In6AlSb7 (I-4m2)

In6AlSb7 was derived from In6AlP7 (I-4m2; itself made from InP by substitution) by replacing P by Sb.

Method
The geometry is from LDA (VASP, 520 eV cutoff) under symmetry constraints. Single-point runs followed with r2SCAN+D3(BJ) (VASP). Values from the machine-learned potential PET-OMAD-S follow a separate relaxation.

Computing times, on virtual CPUs of a shared server
Method | k-points | One run
LDA (VASP) | 5×5×5 | 3.5 min on 4 CPUs
r2SCAN+D3(BJ) (VASP) | 5×5×5 | 19 min on 6 CPUs
PET-OMAD-S | n/a | under 1 s on 1 CPU
One run is the wall time to compute the 14-atom cell from scratch, at fixed geometry with those k-points, plus any analysis of its bands, orbitals and charges, which differs between methods.

Structure
data_In6AlSb7
_symmetry_space_group_name_H-M 'I-4m2'
_symmetry_Int_Tables_number 119
_cell_length_a 4.551
_cell_length_b 4.551
_cell_length_c 44.554
_cell_angle_alpha 90
_cell_angle_beta 90
_cell_angle_gamma 90
loop_
_atom_site_label
_atom_site_fract_x
_atom_site_fract_y
_atom_site_fract_z
Al1 0 0 0.5
Sb1 0.5 0 0.1774
Sb2 0 0.5 0.1049
Sb3 0.5 0 0.0321
Sb4 0 0.5 0.25
In1 0 0 0.2137
In2 0 0 0.3588
In3 0 0 0.0687

Al has 4 Sb at 2.69 Å; In has 4 Sb at 2.79 to 2.80 Å.

Properties
Method | Band gap (eV) | Formation energy (eV/atom) | Volume per atom (Å³) | Bulk modulus (GPa)
LDA | 0.00 | −0.083 | 32.96 | n/a
PET-OMAD-S | n/a | −0.077 | 33.77 | 45
r2SCAN+D3(BJ) | 0.54 | n/a | n/a | n/a

It has no band gap in LDA.

Stability
At 0 K, PET-OMAD-S finds no imaginary vibration in a supercell of 56 atoms.